Ag2Se3 (Immm)

Ag2Se3 was derived from Ag2Te3 (Immm) by replacing Te by Se.

Method
Structure relaxed by r2SCAN in our DFT code. Also run on that structure: the hybrid HSE06 (our DFT code) and MGGAC (VASP). Relaxed separately: PBEsol (our DFT code).

Computing times, on virtual CPUs of a shared AMD EPYC server
Method | k-points | One run
r2SCAN (our DFT code) | 13×13×13 | 2.6 min on 1 CPU
r2SCAN (VASP) | 13×13×13 | not given
PBEsol (our DFT code) | 13×13×13 | 91 s on 1 CPU
MGGAC (VASP) | 13×13×13 | not given
r2SCAN+SOC (our DFT code) | 13×13×13 | 81 s on 4 CPUs
HSE06 (our DFT code) | 11×11×11 | 57 s on 16 CPUs
One run is the wall time to compute the 5-atom cell from scratch, at fixed geometry with those k-points, plus any analysis of its bands, orbitals and charges, which differs between methods.

A machine-learned potential finds that this structure, once disturbed, distorts and gains at least 82 meV per atom. HSE06 tends to make a metal's bands too wide and its moments too large, so a GGA is often nearer to measurement. MGGAC is a meta-GGA whose exchange comes from a model hole and depends on the kinetic energy density alone. The density of states is a broadened average over interpolated bands, and can be 20% or more from the value at the Fermi level itself.

Structure
data_Ag2Se3
_symmetry_space_group_name_H-M 'Immm'
_symmetry_Int_Tables_number 71
_cell_length_a 2.941
_cell_length_b 8.508
_cell_length_c 9.062
_cell_angle_alpha 90
_cell_angle_beta 90
_cell_angle_gamma 90
loop_
_atom_site_label
_atom_site_fract_x
_atom_site_fract_y
_atom_site_fract_z
Ag1 0 0.2745 0
Se1 0.5 0 0
Se2 0 0.5 0.1992

Properties
Property | Method and value
Formation energy (eV/atom) | r2SCAN gives 0.087, PBEsol gives 0.090
Volume per atom (Å³) | r2SCAN gives 22.67, PBEsol gives 21.78
Density of states at E_F (states/eV per atom) | r2SCAN gives 0.32, HSE06 gives 0.21, PBEsol gives 0.36, MGGAC gives 0.25
Highest phonon at Γ (cm⁻¹) | PBEsol gives 184

It has no band gap in r2SCAN, and the states at the Fermi level are mainly Se p. It has none in HSE06 either. The machine-learned potential SevenNet-l3i5 has no result, as it relaxes the parent to another structure.

Stability
At 0 K, PBEsol finds a vibration that is very soft or unstable. In r2SCAN it is unstable against its elements.